Relaxed structures: Ge

In pure Ge, a fraction x of the Ge atoms was replaced by Si. Every composition used one cell of 8 atoms, and the atoms and the lattice relaxed.

Si5Ge3 (P-43m), relaxed in PBE (GPAW):
{"group": "P-43m", "cell": {"a": 5.577}, "sites": [["Ge", "3d", 0, 0, 0.5], ["Si", "1b", 0.5, 0.5, 0.5], ["Si", "4e", 0.2531, 0.2531, 0.7469]]}
